Relaxed structures: CrAsSiO

In CrAsSiO, every Cr atom was replaced by Al, Fe or Ga. Each began in the structure of CrAsSiO, and the atoms and the lattice relaxed within its symmetry.

CrAsSiO (P4/nmm), spin-polarized, relaxed in PBEsol:
{"group": "P4/nmm", "origin": 2, "cell": {"a": 3.948, "c": 8.85}, "sites": [["As", "2c", 0.25, 0.25, 0.1714], ["Cr", "2c", 0.25, 0.25, 0.4677], ["O", "2b", 0.25, 0.75, 0.5], ["Si", "2a", 0.25, 0.75, 0]]}

CrAsSiO (started in P4/nmm), spin-polarized, relaxed in HSE06:
{"group": "P4mm", "cell": {"a": 4.068, "c": 9.351}, "sites": [["As", "1a", 0, 0, 0.1477], ["As", "1b", 0.5, 0.5, 0.8524], ["Cr", "1a", 0, 0, 0.4925], ["Cr", "1b", 0.5, 0.5, 0.5074], ["O", "2c", 0, 0.5, 0.4999], ["Si", "2c", 0, 0.5, 0.0001]]}

AlAsSiO (P4/nmm), unstable to distortion according to a learned potential, relaxed in PBEsol:
{"group": "P4/nmm", "origin": 2, "cell": {"a": 3.458, "c": 10.776}, "sites": [["Al", "2c", 0.25, 0.25, 0.4273], ["As", "2c", 0.25, 0.25, 0.2028], ["O", "2b", 0.25, 0.75, 0.5], ["Si", "2a", 0.25, 0.75, 0]]}

AlAsSiO (P4/nmm), unstable to distortion according to a learned potential, relaxed in HSE06:
{"group": "P4/nmm", "origin": 2, "cell": {"a": 3.446, "c": 10.773}, "sites": [["Al", "2c", 0.25, 0.25, 0.428], ["As", "2c", 0.25, 0.25, 0.2039], ["O", "2b", 0.25, 0.75, 0.5], ["Si", "2a", 0.25, 0.75, 0]]}

FeAsSiO (P4mm), spin-polarized, not the ground state, relaxed in PBEsol:
{"group": "P4mm", "cell": {"a": 3.987, "c": 8.201}, "sites": [["As", "1a", 0, 0, 0.1772], ["As", "1b", 0.5, 0.5, 0.8229], ["Fe", "1a", 0, 0, 0.4765], ["Fe", "1b", 0.5, 0.5, 0.5235], ["O", "2c", 0, 0.5, 0.5001], ["Si", "2c", 0, 0.5, 0]]}

GaAsSiO (P4/nmm), unstable to distortion according to a learned potential, relaxed in PBEsol:
{"group": "P4/nmm", "origin": 2, "cell": {"a": 3.542, "c": 10.888}, "sites": [["As", "2c", 0.25, 0.25, 0.1951], ["Ga", "2c", 0.25, 0.25, 0.4185], ["O", "2b", 0.25, 0.75, 0.5], ["Si", "2a", 0.25, 0.75, 0]]}

GaAsSiO (P4/nmm), unstable to distortion according to a learned potential, relaxed in HSE06:
{"group": "P4/nmm", "origin": 2, "cell": {"a": 3.522, "c": 10.964}, "sites": [["As", "2c", 0.25, 0.25, 0.1981], ["Ga", "2c", 0.25, 0.25, 0.4195], ["O", "2b", 0.25, 0.75, 0.5], ["Si", "2a", 0.25, 0.75, 0]]}

GaAsSiO (P4/nmm), held on the lattice of CrAsSiO, relaxed in r2SCAN:
{"group": "P4/nmm", "origin": 2, "cell": {"a": 4.08, "c": 8.785}, "sites": [["As", "2c", 0.25, 0.25, 0.1498], ["Ga", "2c", 0.25, 0.25, 0.4432], ["O", "2b", 0.25, 0.75, 0.5], ["Si", "2a", 0.25, 0.75, 0]]}

GaAsSiO (P4/nmm), held on the lattice of CrAsSiO, relaxed in PBEsol:
{"group": "P4/nmm", "origin": 2, "cell": {"a": 3.948, "c": 8.852}, "sites": [["As", "2c", 0.25, 0.25, 0.1585], ["Ga", "2c", 0.25, 0.25, 0.4384], ["O", "2b", 0.25, 0.75, 0.5], ["Si", "2a", 0.25, 0.75, 0]]}

GaAsSiO (P4/nmm), held on the lattice of CrAsSiO, relaxed in HSE06:
{"group": "P4/nmm", "origin": 2, "cell": {"a": 4.068, "c": 9.346}, "sites": [["As", "2c", 0.25, 0.25, 0.1489], ["Ga", "2c", 0.25, 0.25, 0.4358], ["O", "2b", 0.25, 0.75, 0.5], ["Si", "2a", 0.25, 0.75, 0]]}
